Relaxed structures: Ni2Al5

In Ni2Al5, one Ni atom in 8 (9-fold site) was replaced by Fe or Ag. All runs used one cell of 28 atoms, in which the atoms and the lattice relaxed.

Fe substituting for Ni (9-fold site) in Ni2Al5 (P63/mmc), 1 in 8, relaxed in r2SCAN (VASP):
{"group": "P-6m2", "cell": {"a": 7.724, "c": 7.478}, "sites": [["Al", "2g", 0, 0, 0.2507], ["Al", "3j", 0.5275, 0.0549, 0], ["Al", "3k", 0.05, 0.525, 0.5], ["Al", "6n", 0.1948, 0.3897, 0.1928], ["Al", "6n", 0.3937, 0.1968, 0.3049], ["Fe", "1f", "2/3", "1/3", 0.5], ["Ni", "1c", "1/3", "2/3", 0], ["Ni", "3j", 0.256, 0.128, 0], ["Ni", "3k", 0.1277, 0.2555, 0.5]]}

Fe substituting for Ni (9-fold site) in Ni2Al5 (P63/mmc), 1 in 8, relaxed in PBEsol (VASP):
{"group": "P-6m2", "cell": {"a": 7.729, "c": 7.49}, "sites": [["Al", "2g", 0, 0, 0.2508], ["Al", "3j", 0.5292, 0.0584, 0], ["Al", "3k", 0.0531, 0.5265, 0.5], ["Al", "6n", 0.1953, 0.3905, 0.1932], ["Al", "6n", 0.3944, 0.1972, 0.3046], ["Fe", "1f", "2/3", "1/3", 0.5], ["Ni", "1c", "1/3", "2/3", 0], ["Ni", "3j", 0.2556, 0.1278, 0], ["Ni", "3k", 0.1276, 0.2553, 0.5]]}

Ag substituting for Ni (9-fold site) in Ni2Al5 (P63/mmc), 1 in 8, relaxed in r2SCAN (VASP):
{"group": "P-6m2", "cell": {"a": 7.905, "c": 7.394}, "sites": [["Ag", "1f", "2/3", "1/3", 0.5], ["Al", "2g", 0, 0, 0.2425], ["Al", "3j", 0.5277, 0.0554, 0], ["Al", "3k", 0.073, 0.5365, 0.5], ["Al", "6n", 0.1934, 0.3868, 0.1884], ["Al", "6n", 0.3686, 0.1843, 0.3091], ["Ni", "1c", "1/3", "2/3", 0], ["Ni", "3j", 0.2638, 0.1319, 0], ["Ni", "3k", 0.1297, 0.2595, 0.5]]}

Ag substituting for Ni (9-fold site) in Ni2Al5 (P63/mmc), 1 in 8, relaxed in PBEsol (VASP):
{"group": "P-6m2", "cell": {"a": 7.91, "c": 7.401}, "sites": [["Ag", "1f", "2/3", "1/3", 0.5], ["Al", "2g", 0, 0, 0.242], ["Al", "3j", 0.5306, 0.0612, 0], ["Al", "3k", 0.0759, 0.538, 0.5], ["Al", "6n", 0.1941, 0.3881, 0.1887], ["Al", "6n", 0.3696, 0.1848, 0.3088], ["Ni", "1c", "1/3", "2/3", 0], ["Ni", "3j", 0.2636, 0.1318, 0], ["Ni", "3k", 0.1297, 0.2595, 0.5]]}
